Cubic Ti3Zn from first principles

This crystal was derived from Ti3Au (Pm-3n) by replacing Au by Zn.

r2SCAN: meta-GGA DFT (our DFT code), gave the structure
PBEsol: plane-wave DFT (our DFT code), relaxed for itself
PBEsol+SOC: plane-wave DFT (VASP), relaxed for itself

Computing times, on virtual CPUs of a shared AMD EPYC server
Method | k-points | One run
r2SCAN (our DFT code) | 7×7×7 | 18 s on 1 CPU
PBEsol (our DFT code) | 7×7×7 | 15 s on 1 CPU
PBEsol+SOC (VASP) | 7×7×7 | not given
MS-PBEl (VASP) | 7×7×7 | not given
r2SCAN+D3(BJ)-ATM (our DFT code) | 7×7×7 | 12 s on 1 CPU
HSE06 (our DFT code) | 6×6×6 | 47 s on 4 CPUs
HISS (our DFT code) | 6×6×6 | 46 s on 4 CPUs
PBEsol+DMFT (w2dynamics) | 10×10×10 | not given
One run is the wall time to compute the 8-atom cell from scratch, at fixed geometry with those k-points, plus any analysis of its bands, orbitals and charges, which differs between methods. DMFT's k-points and times are for primitive cells, which can have fewer atoms, and one run covers its bands and all the iterations of its loop.

The resistivity is only the part that phonons cause in a perfect, ordered crystal, by the Boltzmann equation with harmonic phonons and no thermal expansion. In tests, half of 74 compounds measured 1.1 to 2 times r2SCAN's value, or 1.2 to 2.1 times PBEsol's, in part from their defects. A quarter measured more, carbides often several times as much, and a few about a third less than was computed.

The crystal is cubic (Pm-3n). Its primitive cell in extended XYZ format, in Å:
8
Lattice="5.0354 0 0 0 5.0354 0 0 0 5.0354" pbc="T T T"
Ti 1.259 0 2.518
Ti 3.777 0 2.518
Ti 2.518 3.777 0
Ti 2.518 1.259 0
Ti 0 2.518 3.777
Ti 0 2.518 1.259
Zn 0 0 0
Zn 2.518 2.518 2.518

Property | Method and value
Formation energy (eV/atom) | r2SCAN gives −0.133, PBEsol gives −0.149
Volume per atom (Å³) | r2SCAN gives 15.96, PBEsol gives 15.48, PBEsol+SOC gives 15.49
Resistivity from phonons at 300 K (mean over directions), in μΩ cm | r2SCAN gives 56.8, PBEsol gives 36.4
Bulk modulus (GPa) | PBEsol gives 123

It has no band gap in r2SCAN, and the states at the Fermi level are mainly Ti d. Dynamical mean-field theory (PBEsol+DMFT in w2dynamics; U = 3.7 eV and J = 0.57 eV on Ti d) describes the paramagnet at 600 K. Such results depend on U and J. The paramagnet is a Fermi liquid. It has a mass enhancement of 1.2 and no large unscreened d moment.

At 0 K, r2SCAN finds no imaginary vibration in a supercell of 64 atoms.